Relaxed structures: In2AsSb

One point defect at a time was put into In2AsSb: In vacancy (next to 1 As and 3 Sb); As-on-In antisite (next to 1 As and 3 Sb); As-on-Sb antisite. The perfect cell has 28 atoms. Its lattice was held, and the atoms relaxed.

A neutral In vacancy (next to 1 As and 3 Sb) in In2AsSb (R3m), 28-atom cell, relaxed in PBEsol (VASP):
{"group": "R3", "cell": {"a": 11.804, "c": 21.872}, "sites": [["As", "3a", 0, 0, 0.1766], ["As", "9b", 0.0496, 0.2422, 0.8631], ["As", "9b", 0.1397, 0.7144, 0.1993], ["In", "3a", 0, 0, 0.5659], ["In", "9b", 0.0444, 0.2234, 0.2308], ["In", "9b", 0.0652, 0.2541, 0.7421], ["In", "9b", 0.1392, 0.7241, 0.078], ["In", "9b", 0.1465, 0.7138, 0.5695], ["Sb", "3a", 0, 0, 0.6971], ["Sb", "9b", 0.0548, 0.2419, 0.3618], ["Sb", "9b", 0.1801, 0.1485, 0.0334]]}

A neutral As-on-In antisite (next to 1 As and 3 Sb) in In2AsSb (R3m), 28-atom cell, spin-polarized, relaxed in PBEsol (VASP):
{"group": "R3", "cell": {"a": 11.804, "c": 21.872}, "sites": [["As", "3a", 0, 0, 0.0773], ["As", "3a", 0, 0, 0.1979], ["As", "9b", 0.0483, 0.2396, 0.8636], ["As", "9b", 0.1422, 0.7136, 0.198], ["In", "3a", 0, 0, 0.5666], ["In", "9b", 0.0486, 0.2388, 0.2332], ["In", "9b", 0.0497, 0.2406, 0.743], ["In", "9b", 0.1448, 0.714, 0.5648], ["In", "9b", 0.148, 0.7221, 0.0775], ["Sb", "3a", 0, 0, 0.6959], ["Sb", "9b", 0.0551, 0.2407, 0.3623], ["Sb", "9b", 0.1472, 0.7112, 0.6951]]}

A neutral As-on-Sb antisite in In2AsSb (R3m), 28-atom cell, relaxed in PBEsol (VASP):
{"group": "R3", "cell": {"a": 11.804, "c": 21.872}, "sites": [["As", "3a", 0, 0, 0.2671], ["As", "3a", 0, 0, 0.7681], ["As", "9b", 0.0463, 0.2356, 0.4335], ["As", "9b", 0.1442, 0.714, 0.7696], ["In", "3a", 0, 0, 0.1438], ["In", "3a", 0, 0, 0.6477], ["In", "9b", 0.0445, 0.2261, 0.3125], ["In", "9b", 0.0466, 0.2384, 0.8038], ["In", "9b", 0.1422, 0.7131, 0.1385], ["In", "9b", 0.1461, 0.7172, 0.6487], ["Sb", "9b", 0.051, 0.2412, 0.9333], ["Sb", "9b", 0.142, 0.7163, 0.2678]]}
